Triclinic InAl2GaP2Sb2 from first principles

InAl2GaP2Sb2 was derived from InGa3P2Sb2 (C2; itself made from GaP by substitution) by replacing 66.7% of the Ga by Al in an ordered pattern.

The geometry is from r2SCAN (VASP, 450 eV cutoff). Single-point runs followed with the hybrid HSE06 (VASP). Values from PBEsol (VASP) follow a separate relaxation.

Computing times, on virtual CPUs of a shared Intel Xeon server
Method | k-points | One run
r2SCAN (VASP) | 5×5×5 | not given
PBEsol (VASP) | 5×5×5 | not given
MS2 (GPAW) | 5×5×5 | 9.5 min on 4 CPUs
HSE06 (VASP) | 3×3×3 | not given
One run is the wall time to compute the 8-atom cell from scratch, at fixed geometry with those k-points, plus any analysis of its bands, orbitals and charges, which differs between methods. Semilocal runs correct the energies, forces and stresses of HSE06 (VASP) for a coarse k-mesh, and a single run's time leaves them out.

Spin-orbit coupling is left out of the properties listed below, though the crystal holds Sb. The formation energy's elemental references include orthorhombic P. The HSE06 k-mesh is coarse, which can put its gap about 0.05 eV off.

Method | Band gap (eV) | Formation energy (eV/atom) | Volume per atom (Å³) | Bulk modulus (GPa)
r2SCAN | 1.38 | −0.379 | 25.70 | 66
HSE06 | 1.73 | n/a | n/a | n/a
PBEsol | 1.03 | −0.237 | 25.47 | 64

In r2SCAN the valence edge is mainly Sb p and P p. The hybrid DD-RSH-CAM in the program VASP has no result, as it needs a permittivity, and no sound one was reached.

At 0 K, PBEsol finds no imaginary vibration at the zone centre.

data_InAl2GaP2Sb2
_symmetry_space_group_name_H-M 'P1'
_symmetry_Int_Tables_number 1
_cell_length_a 5.912
_cell_length_b 5.923
_cell_length_c 7.181
_cell_angle_alpha 66.21
_cell_angle_beta 65.74
_cell_angle_gamma 89.99
loop_
_atom_site_label
_atom_site_fract_x
_atom_site_fract_y
_atom_site_fract_z
P1 0.3806 0.6065 0.2609
P2 0.6417 0.3934 0.739
Al1 0.5026 0.7122 0.4996
Ga1 0.0025 0.2854 0.5003
Al2 0.7117 0.5006 0.9998
In1 0.2862 0.0005 0.0002
Sb1 0.8585 0.1324 0.2587
Sb2 0.1163 0.869 0.7414